Au6Si (P4/mmm)

The starting structure is a calculated one from the Alexandria database (agm002241402).

Method
We optimised the atoms and lattice with plane-wave PBEsol, keeping the symmetry. For comparison we relaxed it with the hybrid HSE06, the machine-learned potential PET-OMat-S and r2SCAN.

Computing times, on virtual CPUs of a shared AMD EPYC server
Method | k-points | One run
PBEsol | 10×10×6 | 56 s on 1 CPU
r2SCAN | 10×10×6 | 55 s on 1 CPU
HSE06 | 8×8×5 | 2.3 min on 6 CPUs
PET-OMat-S | n/a | under 1 s on 1 CPU
One run is the wall time to compute the 7-atom cell from scratch, at fixed geometry with those k-points, plus any analysis of its bands, orbitals and charges, which differs between methods.

PBEsol: This metal's shear constants change too much with the k-mesh or smearing to give. HSE06 tends to make a metal's bands too wide and its moments too large, so a GGA is often nearer to measurement. The density of states is a broadened average over interpolated bands, and can be 20% or more from the value at the Fermi level itself.

Structure
The crystal is tetragonal (P4/mmm). Its primitive cell in POSCAR format:
Au6Si
1.0
4.1548 0 0
0 4.1548 0
0 0 6.9711
Si Au
1 6
Direct
0 0 0.5
0 0 0
0.5 0.5 0
0 0.5 0.2919
0 0.5 0.7081
0.5 0 0.2919
0.5 0 0.7081

Stability
At 0 K, PBEsol finds no imaginary vibration at the zone centre.

Properties
Property | Method and value
Formation energy (eV/atom) | PBEsol gives −0.027, HSE06 gives 0.013, PET-OMat-S gives −0.030, r2SCAN gives 0.006
Volume per atom (Å³) | PBEsol gives 17.19, HSE06 gives 17.68, PET-OMat-S gives 18.06, r2SCAN gives 17.64
Bulk modulus (GPa) | PBEsol gives 159, HSE06 gives 137, PET-OMat-S gives 124, r2SCAN gives 144
Density of states at E_F (states/eV per atom) | PBEsol gives 0.33, HSE06 gives 0.26, r2SCAN gives 0.30
Highest phonon at Γ (cm⁻¹) | PBEsol gives 291, HSE06 gives 266, PET-OMat-S gives 271, r2SCAN gives 275

It has no band gap in PBEsol. It has none in HSE06 either. With 13×13×8 k-points in place of 10×10×6, PBEsol gives a density of states at E_F of 0.30 states/eV per atom.